Relaxed structures: Hf3VS8

A uniaxial stress strained Hf3VS8 along [010]. Positive strain is tensile. Indices refer to the conventional cell of the ordered crystal (P2/m). On the hexagonal axes of the simpler crystal in which V and Hf aren't told apart, [010] is of the type <11-20>. The atoms and the rest of the lattice relaxed, so that the only stress is the imposed one.

Hf3VS8 (P2/m), -2% uniaxial strain along [010], spin-polarized, relaxed in PBE+D3(BJ) (GPAW):
{"group": "P2/m", "cell": {"a": 6.131, "b": 3.45, "c": 11.408, "beta": 90.43}, "sites": [["Hf", "1a", 0, 0, 0], ["Hf", "1e", 0.5, 0.5, 0], ["Hf", "1h", 0.5, 0.5, 0.5], ["S", "2m", 0.3194, 0, 0.6272], ["S", "2m", 0.3329, 0, 0.1325], ["S", "2n", 0.15, 0.5, 0.378], ["S", "2n", 0.1671, 0.5, 0.868], ["V", "1c", 0, 0, 0.5]]}

Hf3VS8 (P2/m), -1% uniaxial strain along [010], spin-polarized, relaxed in PBE+D3(BJ) (GPAW):
{"group": "P2/m", "cell": {"a": 6.12, "b": 3.485, "c": 11.388, "beta": 90.26}, "sites": [["Hf", "1a", 0, 0, 0], ["Hf", "1e", 0.5, 0.5, 0], ["Hf", "1h", 0.5, 0.5, 0.5], ["S", "2m", 0.3196, 0, 0.6268], ["S", "2m", 0.3332, 0, 0.1322], ["S", "2n", 0.15, 0.5, 0.3783], ["S", "2n", 0.1667, 0.5, 0.8684], ["V", "1c", 0, 0, 0.5]]}

Hf3VS8 (P2/m), +1% uniaxial strain along [010], spin-polarized, relaxed in PBE+D3(BJ) (GPAW):
{"group": "P2/m", "cell": {"a": 6.098, "b": 3.556, "c": 11.344, "beta": 90.11}, "sites": [["Hf", "1a", 0, 0, 0], ["Hf", "1e", 0.5, 0.5, 0], ["Hf", "1h", 0.5, 0.5, 0.5], ["S", "2m", 0.3198, 0, 0.3739], ["S", "2m", 0.3337, 0, 0.8684], ["S", "2n", 0.15, 0.5, 0.6211], ["S", "2n", 0.1662, 0.5, 0.131], ["V", "1c", 0, 0, 0.5]]}

Hf3VS8 (P2/m), +2% uniaxial strain along [010], spin-polarized, relaxed in PBE+D3(BJ) (GPAW):
{"group": "P2/m", "cell": {"a": 6.085, "b": 3.591, "c": 11.317, "beta": 90.3}, "sites": [["Hf", "1a", 0, 0, 0], ["Hf", "1e", 0.5, 0.5, 0], ["Hf", "1h", 0.5, 0.5, 0.5], ["S", "2m", 0.3197, 0, 0.3742], ["S", "2m", 0.3339, 0, 0.8687], ["S", "2n", 0.15, 0.5, 0.6207], ["S", "2n", 0.1659, 0.5, 0.1308], ["V", "1c", 0, 0, 0.5]]}

Hf3VS8 (P2/m), +2% uniaxial strain along [010], other dimensions held, spin-polarized, relaxed in PBE+D3(BJ) (GPAW):
{"group": "P2/m", "cell": {"a": 6.109, "b": 3.591, "c": 11.366, "beta": 90.08}, "sites": [["Hf", "1a", 0, 0, 0], ["Hf", "1e", 0.5, 0.5, 0], ["Hf", "1h", 0.5, 0.5, 0.5], ["S", "2m", 0.321, 0, 0.6251], ["S", "2m", 0.3351, 0, 0.1305], ["S", "2n", 0.1488, 0.5, 0.38], ["S", "2n", 0.1648, 0.5, 0.87], ["V", "1c", 0, 0, 0.5]]}
